Crystal record: Hg3SnSeTe3 (R3m)

This crystal was derived from Pb3SnSeTe3 (R3m; itself made from PbTe by substitution) by replacing Pb by Mg, then replacing Mg by Hg.

Our DFT code relaxed the cell in r2SCAN, with our DFT code's soft PAW datasets, plane waves to 500 eV, Gaussian smearing of 0.1 eV. A copy was also relaxed with PBEsol (our DFT code) and the machine-learned potential MACE-MPA-0.

Computing times, on virtual CPUs of a shared AMD EPYC server
Method | k-points | One run
r2SCAN (our DFT code) | 10×10×10 | 3.1 min on 2 CPUs
r2SCAN (VASP) | 10×10×10 | not given
PBEsol (our DFT code) | 10×10×10 | 3.7 min on 1 CPU
rSCAN (VASP) | 10×10×10 | not given
r2SCAN-L (VASP) | 10×10×10 | not given
HSE06 (our DFT code) | 10×10×10 | 2.9 min on 16 CPUs
MACE-MPA-0 | n/a | under 1 s on 1 CPU
One run is the wall time to compute the 8-atom cell from scratch, at fixed geometry with those k-points, plus any analysis of its bands, orbitals and charges, which differs between methods.

A machine-learned potential finds that this structure, once disturbed, distorts and gains at least 76 meV per atom. The density of states is a broadened average over interpolated bands, and can be 20% or more from the value at the Fermi level itself.

The crystal is trigonal (R3m). Its primitive cell in JSON:
{"lattice_angstrom": [[-4.3031, 0.0, 0.0], [2.1516, -3.7266, 0.0], [2.1516, 1.2422, 13.9302]], "species": ["Se", "Sn", "Te", "Te", "Te", "Hg", "Hg", "Hg"], "fractional": [[0.5003, 0.7502, 0.2505], [0.2425, 0.1212, 0.3637], [0.0051, 0.0026, 0.0077], [0.4997, 0.2499, 0.7496], [0.9958, 0.4979, 0.4937], [0.2526, 0.6263, 0.8788], [0.7542, 0.8771, 0.6312], [0.7499, 0.3749, 0.1248]]}

At 0 K, PBEsol finds no imaginary vibration at the zone centre, though MACE-MPA-0 finds it unstable, with imaginary vibration at the zone centre (down to 32i cm⁻¹).

Property | r2SCAN | PBEsol | MACE-MPA-0
Formation energy (eV/atom) | −0.149 | −0.158 | −0.139
Volume per atom (Å³) | 27.92 | 26.77 | 28.86
Density of states at E_F (states/eV per atom) | 0.36 | 0.39 | n/a
Highest phonon at Γ (cm⁻¹) | n/a | 140 | 120

It has no band gap in r2SCAN. It has none in HSE06 either.